Relaxed structures: Ge2SiN4

Biaxial strain was applied to Ge2SiN4 in the (001) plane. Positive strain is tensile. The atoms and the rest of the lattice relaxed, so that the only stress is the imposed one.

Ge2SiN4 (I-42d), -2% biaxial strain in the (001) plane, relaxed in PBEsol (Quantum ESPRESSO):
{"group": "I-42d", "cell": {"a": 6.6, "c": 6.766}, "sites": [["Ge", "8d", 0.1309, 0.25, 0.125], ["N", "16e", 0.0202, 0.7139, 0.8988], ["Si", "4b", 0, 0, 0.5]]}

Ge2SiN4 (I-42d), +1% biaxial strain in the (001) plane, relaxed in PBEsol (Quantum ESPRESSO):
{"group": "I-42d", "cell": {"a": 6.802, "c": 6.543}, "sites": [["Ge", "8d", 0.1352, 0.25, 0.125], ["N", "16e", 0.0254, 0.7112, 0.8996], ["Si", "4b", 0, 0, 0.5]]}

Ge2SiN4 (I-42d), +2% biaxial strain in the (001) plane, relaxed in PBEsol (Quantum ESPRESSO):
{"group": "I-42d", "cell": {"a": 6.87, "c": 6.473}, "sites": [["Ge", "8d", 0.1362, 0.25, 0.125], ["N", "16e", 0.0269, 0.7105, 0.8997], ["Si", "4b", 0, 0, 0.5]]}

Ge2SiN4 (I-42d), +2% biaxial strain in the (001) plane, other dimensions held, relaxed in PBEsol (Quantum ESPRESSO):
{"group": "I-42d", "cell": {"a": 6.87, "c": 6.615}, "sites": [["Ge", "8d", 0.1347, 0.25, 0.125], ["N", "16e", 0.0272, 0.7093, 0.9013], ["Si", "4b", 0, 0, 0.5]]}
